Relaxed structures: SiO2

One point defect at a time was put into SiO2: O vacancy; Si vacancy; Li interstitial. The perfect cell has 27 atoms. Its lattice was held, and the atoms relaxed.

A neutral O vacancy in SiO2 (P3221), 27-atom cell, relaxed in PBEsol (Quantum ESPRESSO):
26
Lattice="5.4411 2.474 -4.2851 5.4411 2.474 4.2851 5.4411 -4.948 0" pbc="T T T"
O 8.014 -2.62 -2.377
O 8.118 2.547 -2.349
Si 7.143 -1.271 -2.189
Si 12.83 -0.956 -2.15
Si 3.691 1.197 -2.069
Si 8.96 1.199 -2.031
O 8.041 -0.063 -1.585
O 5.873 -1.582 -1.229
O 11.753 -1.12 -0.917
O 4.686 1.659 -0.892
O 9.944 1.444 -0.779
Si 10.899 2.546 -0.097
Si 5.276 -2.527 -0.046
Si 11.044 -2.286 -0.022
O 12.069 1.71 0.646
O 6.784 1.774 0.65
O 6.529 -3.175 0.763
O 4.386 -1.597 0.929
O 10.018 3.475 0.881
O 10.084 -1.62 1.093
O 7.995 -0.251 1.849
Si 7.341 1.213 2.063
Si 8.927 -1.537 2.244
O 8.422 2.275 2.65
O 6.099 1.082 3.097
O 9.736 -1.212 3.635

A neutral Li interstitial in SiO2 (P3221), 27-atom cell, relaxed in PBEsol (Quantum ESPRESSO):
28
Lattice="5.4411 2.474 -4.2851 5.4411 2.474 4.2851 5.4411 -4.948 0" pbc="T T T"
O 7.809 2.161 -2.552
Si 7.245 -1.382 -2.336
Si 12.631 -1.315 -2.237
Si 9.019 1.179 -2.141
Si 3.599 1.061 -1.979
O 8.402 -0.321 -1.802
O 6.055 -1.397 -1.226
O 11.42 -1.422 -1.148
O 9.662 1.511 -0.646
O 4.274 1.551 -0.587
Si 10.87 -2.431 0.007
Si 5.452 -2.313 -0.029
Si 10.832 2.499 -0.012
Li 8.993 -0.175 0.063
O 12.07 1.582 0.526
O 6.65 1.646 0.632
O 6.653 -3.168 0.651
O 4.764 -1.306 1.049
O 10.119 -1.446 1.103
O 10.19 3.402 1.162
O 7.953 -0.331 1.743
O 13.354 -0.369 1.767
Si 7.204 1.109 2.069
Si 9.05 -1.411 2.373
O 8.341 2.107 2.645
O 8.373 -2.846 2.664
O 5.953 0.985 3.091
O 9.753 -0.877 3.721
